Relaxed structures: FeCoNi

Films of FeCoNi with (11-20) faces were cut to different thicknesses. Each has the bulk's composition, and bare surfaces. The in-plane lattice was held at the bulk's, and all atoms relaxed.

The (11-20) surface of FeCoNi (P3m1), 6.1 Å film, spin-polarized, relaxed in PBEsol (VASP):
15
Lattice="6.0944 0 0 0 4.2534 0 0 0 17.9114" pbc="T T F"
Fe 4.083 0.683 6.49
Co 6.081 2.15 6.646
Ni 2.017 3.539 6.599
Co 0.007 0.037 7.689
Ni 2.048 1.398 7.684
Fe 4.051 2.832 7.658
Fe 4.045 0.701 8.956
Co 0.01 2.135 8.956
Ni 2.029 3.531 8.956
Co 0.007 0.037 10.222
Ni 2.048 1.398 10.228
Fe 4.051 2.832 10.253
Co 6.081 2.15 11.266
Ni 2.017 3.539 11.313
Fe 4.083 0.683 11.421
